Relaxed structures: NaH2N

In NaH2N at 2 GPa, every Na atom was replaced by K, Cu or Ag. Each began in the structure of NaH2N, and the atoms and the lattice relaxed at 2 GPa within its symmetry.

NaH2N (I-4), at 2 GPa, relaxed in optB88-vdW (SIESTA):
{"group": "I-4", "cell": {"a": 5.724, "c": 10.704}, "sites": [["H", "8g", 0.1152, 0.8673, 0.3741], ["H", "8g", 0.1595, 0.2604, 0.2051], ["N", "8g", 0.2414, 0.747, 0.8789], ["Na", "2a", 0, 0, 0], ["Na", "2d", 0, 0.5, 0.75], ["Na", "4f", 0, 0.5, 0.0107]]}

KH2N (I-4), at 2 GPa, relaxed in r2SCAN (VASP):
{"group": "I-4", "cell": {"a": 6.55, "c": 11.999}, "sites": [["H", "8g", 0.1429, 0.1441, 0.6299], ["H", "8g", 0.1664, 0.2548, 0.1916], ["K", "2a", 0, 0, 0], ["K", "2d", 0, 0.5, 0.75], ["K", "4f", 0, 0.5, 0.0126], ["N", "8g", 0.239, 0.7461, 0.879]]}

KH2N (I-4), at 2 GPa, relaxed in PBEsol (VASP):
{"group": "I-4", "cell": {"a": 6.461, "c": 12.165}, "sites": [["H", "8g", 0.1399, 0.857, 0.3712], ["H", "8g", 0.1634, 0.2549, 0.1906], ["K", "2a", 0, 0, 0], ["K", "2d", 0, 0.5, 0.75], ["K", "4f", 0, 0.5, 0.0105], ["N", "8g", 0.2392, 0.7468, 0.8794]]}

KH2N (I-4), at 2 GPa, relaxed in optB88-vdW (SIESTA) (doubtful: it relaxed to a cell whose proportions differ from the given one's by over 8%):
{"group": "I-4", "cell": {"a": 6.675, "c": 11.272}, "sites": [["H", "8g", 0.1353, 0.1425, 0.6254], ["H", "8g", 0.1844, 0.2567, 0.2022], ["K", "2a", 0, 0, 0], ["K", "2d", 0, 0.5, 0.75], ["K", "4f", 0, 0.5, 0.0232], ["N", "8g", 0.2396, 0.7403, 0.8795]]}

CuH2N (I-4), at 2 GPa, relaxed in optB88-vdW (SIESTA):
{"group": "I-4", "cell": {"a": 4.655, "c": 14.371}, "sites": [["Cu", "2a", 0, 0, 0], ["Cu", "2d", 0, 0.5, 0.75], ["Cu", "4f", 0, 0.5, 0.5926], ["H", "8g", 0.0245, 0.7582, 0.413], ["H", "8g", 0.0774, 0.2584, 0.1575], ["N", "8g", 0.2021, 0.2606, 0.0971]]}

AgH2N (I-4), at 2 GPa, relaxed in r2SCAN (VASP):
{"group": "I-4", "cell": {"a": 6.115, "c": 8.726}, "sites": [["Ag", "2a", 0, 0, 0], ["Ag", "2d", 0, 0.5, 0.75], ["Ag", "4f", 0, 0.5, 0.086], ["H", "8g", 0.115, 0.1765, 0.5645], ["H", "8g", 0.1831, 0.7797, 0.265], ["N", "8g", 0.2351, 0.7542, 0.3756]]}

AgH2N (I-4), at 2 GPa, relaxed in PBEsol (VASP):
{"group": "I-4", "cell": {"a": 6.061, "c": 8.565}, "sites": [["Ag", "2a", 0, 0, 0], ["Ag", "2d", 0, 0.5, 0.75], ["Ag", "4f", 0, 0.5, 0.0871], ["H", "8g", 0.1167, 0.1822, 0.5574], ["H", "8g", 0.1844, 0.7833, 0.2637], ["N", "8g", 0.2366, 0.7511, 0.3771]]}

AgH2N (I-4), at 2 GPa, relaxed in optB88-vdW (SIESTA):
{"group": "I-4", "cell": {"a": 6.146, "c": 8.712}, "sites": [["Ag", "2a", 0, 0, 0], ["Ag", "2d", 0, 0.5, 0.75], ["Ag", "4f", 0, 0.5, 0.0832], ["H", "8g", 0.1071, 0.1625, 0.5699], ["H", "8g", 0.1801, 0.7782, 0.2591], ["N", "8g", 0.2319, 0.7593, 0.3737]]}
